HgSnBi2 (R3m)

The starting structure is that of InSb (F-43m), with Sb replaced by Bi and In replaced by equal parts of Hg and Sn in one ordered arrangement.

PBE: plane-wave DFT (VASP), gave the structure
PET-MAD-S 1.6: machine-learned potential, relaxed for itself

Computing times, on virtual CPUs of a shared server
Method | k-points | One run
PBE (VASP) | 9×9×9 | 3.8 min on 1 CPU
r2SCAN (VASP) | 9×9×9 | 15 min on 1 CPU
PET-MAD-S 1.6 | n/a | under 1 s on 1 CPU
One run is the wall time to compute the 4-atom cell from scratch, at fixed geometry with those k-points, plus any analysis of its bands, orbitals and charges, which differs between methods.

A machine-learned potential finds that this structure, once disturbed, distorts and gains at least 44 meV per atom. The density of states is a broadened average over interpolated bands, and can be 20% or more from the value at the Fermi level itself. The Fermi velocity is from interpolated bands, which at times puts it 10 to 20% too low.

Property | Method and value
Formation energy (eV/atom) | PBE gives 0.116, PET-MAD-S 1.6 gives 0.123
Volume per atom (Å³) | PBE gives 40.11, PET-MAD-S 1.6 gives 38.54
Bulk modulus (GPa) | PET-MAD-S 1.6 gives 37
Density of states at E_F (states/eV per atom) | PBE gives 0.28
Mean Fermi velocity (10⁵ m/s) | PBE gives 5.2

It has no band gap in PBE.

At 0 K, PET-MAD-S 1.6 finds a vibration that is very soft or unstable. In PBE it is unstable against its elements.

data_HgSnBi2
_symmetry_space_group_name_H-M 'R3m'
_symmetry_Int_Tables_number 160
_cell_length_a 4.888
_cell_length_b 4.888
_cell_length_c 23.258
_cell_angle_alpha 90
_cell_angle_beta 90
_cell_angle_gamma 120
loop_
_atom_site_label
_atom_site_fract_x
_atom_site_fract_y
_atom_site_fract_z
Sn1 0 0 0.5068
Hg1 0 0 0.9875
Bi1 0 0 0.1214
Bi2 0 0 0.6343